Relaxed structures: Ga2Al3P4As

One point defect at a time was put into Ga2Al3P4As: P-on-Al antisite (site 2 of 3); Ga vacancy (site 1 of 2). The perfect cell has 30 atoms. Its lattice was held, and the atoms relaxed.

A neutral P-on-Al antisite (site 2 of 3) in Ga2Al3P4As (Cm), 30-atom cell, relaxed in PBEsol (VASP):
30
Lattice="6.446 -5.8324 -0.0004 6.446 5.8324 -0.0004 -4.6885 0 8.2929" pbc="T T T"
P 2.341 0 0.437
P 8.791 -1.944 0.47
P 8.791 1.944 0.47
Ga 2.928 -1.929 1.671
Ga 9.389 0 1.678
Ga 2.928 1.929 1.671
P 5.267 -1.935 2.023
P 11.723 0 2.033
P 5.267 1.935 2.023
Al 5.855 -3.884 3.243
Al 5.886 0 3.238
Al 5.855 3.884 3.243
P 1.712 -1.97 3.708
P 8.196 0 3.716
P 1.712 1.97 3.708
Al 2.266 -3.89 4.972
P 2.295 0 4.953
Al 2.266 3.89 4.972
As 4.673 -3.879 5.382
As 4.776 0 5.418
As 4.673 3.879 5.382
Al 5.305 -1.961 6.731
Al -1.152 0 6.681
Al 5.305 1.961 6.731
P 1.188 0 7.049
P 1.19 -3.883 7.076
P 1.19 3.883 7.076
Ga 1.794 -1.947 8.28
Ga -4.672 0 8.286
Ga 1.794 1.947 8.28

A neutral Ga vacancy (site 1 of 2) in Ga2Al3P4As (Cm), 30-atom cell, spin-polarized, relaxed in PBEsol (VASP):
29
Lattice="6.446 -5.8324 -0.0004 6.446 5.8324 -0.0004 -4.6885 0 8.2929" pbc="T T T"
P 8.785 -1.941 0.448
P 2.237 0 0.449
P 8.785 1.941 0.448
Ga 2.901 -1.926 1.649
Ga 2.901 1.926 1.649
Ga 9.418 0 1.666
P 11.765 0 1.914
P 5.262 -1.931 2.023
P 5.262 1.931 2.023
Al 5.876 -3.916 3.187
Al 5.876 3.916 3.187
Al 5.877 0 3.251
P 1.739 -1.958 3.718
P 8.206 0 3.725
P 1.739 1.958 3.718
Al 2.259 -3.892 5.025
Al 2.258 0 4.957
Al 2.259 3.892 5.025
As 4.701 -3.892 5.363
As 4.679 0 5.396
As 4.701 3.892 5.363
Al 5.364 -1.935 6.73
Al -1.187 0 6.739
Al 5.364 1.935 6.73
P 1.173 0 7.073
P 1.232 -3.973 7.157
P 1.232 3.973 7.157
Ga 1.769 -1.977 8.273
Ga 1.769 1.977 8.273
